Relaxed structures: Sc3In2N5

A uniaxial stress strained Sc3In2N5 along [001]. Positive strain is tensile. The atoms and the rest of the lattice relaxed, so that the only stress is the imposed one.

Sc3In2N5 (I4/mmm), +0.75% uniaxial strain along [001], relaxed in PBE (VASP):
{"group": "I4/mmm", "cell": {"a": 3.237, "c": 23.328}, "sites": [["In", "4e", 0, 0, 0.3988], ["N", "2b", 0, 0, 0.5], ["N", "4e", 0, 0, 0.1007], ["N", "4e", 0, 0, 0.2965], ["Sc", "2a", 0, 0, 0], ["Sc", "4e", 0, 0, 0.2013]]}

Sc3In2N5 (I4/mmm), +1.5% uniaxial strain along [001], relaxed in PBE (VASP):
{"group": "I4/mmm", "cell": {"a": 3.231, "c": 23.501}, "sites": [["In", "4e", 0, 0, 0.3988], ["N", "2b", 0, 0, 0.5], ["N", "4e", 0, 0, 0.1008], ["N", "4e", 0, 0, 0.2964], ["Sc", "2a", 0, 0, 0], ["Sc", "4e", 0, 0, 0.2015]]}

Sc3In2N5 (I4/mmm), +2.25% uniaxial strain along [001], relaxed in PBE (VASP):
{"group": "I4/mmm", "cell": {"a": 3.225, "c": 23.675}, "sites": [["In", "4e", 0, 0, 0.3987], ["N", "2b", 0, 0, 0.5], ["N", "4e", 0, 0, 0.1009], ["N", "4e", 0, 0, 0.2963], ["Sc", "2a", 0, 0, 0], ["Sc", "4e", 0, 0, 0.2016]]}

Sc3In2N5 (I4/mmm), +2.25% uniaxial strain along [001], other dimensions held, relaxed in PBE (VASP):
{"group": "I4/mmm", "cell": {"a": 3.244, "c": 23.675}, "sites": [["In", "4e", 0, 0, 0.3987], ["N", "2b", 0, 0, 0.5], ["N", "4e", 0, 0, 0.1009], ["N", "4e", 0, 0, 0.2963], ["Sc", "2a", 0, 0, 0], ["Sc", "4e", 0, 0, 0.2017]]}
